Crystal record: AlGaCO (R3m)

AlGaCO was modelled from Ga2CO (R3m; itself made from GaAs by substitution) by making a 1 + 1 superlattice of Ga and Al (0001) planes ({111} on the underlying cubic axes).

The geometry is from PBEsol (420 eV cutoff) under symmetry constraints. Values from the machine-learned potential MACE-MPA-0 follow a separate relaxation.

Computing times, on virtual CPUs of a shared Intel Xeon (Granite Rapids) server
Method | k-points | One run
PBEsol | 10×10×10 | 25 s on 1 CPU
r2SCAN | 10×10×10 | 19 s on 1 CPU
HSE06 | 5×5×5 | 88 s on 1 CPU
MACE-MPA-0 | n/a | under 1 s on 1 CPU
One run is the wall time to compute the 4-atom cell from scratch, at fixed geometry with those k-points, plus any analysis of its bands, orbitals and charges, which differs between methods.

The formation energy's elemental references include diamond-cubic C.

Method | Formation energy (eV/atom) | Volume per atom (Å³) | Bulk modulus (GPa)
PBEsol | −0.833 | 11.94 | n/a
MACE-MPA-0 | −0.961 | 12.31 | 107

It has no band gap in PBEsol.

At 0 K, MACE-MPA-0 finds no imaginary vibration in a supercell of 16 atoms.

The crystal is trigonal (R3m). Its primitive cell in POSCAR format:
AlGaCO
1.0
3.2441 0 0
-1.6221 2.8095 0
-1.6221 0.9365 5.2404
C O Al Ga
1 1 1 1
Direct
0.1265 0.8735 0.3796
0.6334 0.3666 0.9001
0.0043 0.9957 0.0129
0.4858 0.5142 0.4574

Al has 1 C at 1.92 and 3 O at 1.96 Å; Ga has 3 C at 1.92 and 1 O at 2.32 Å.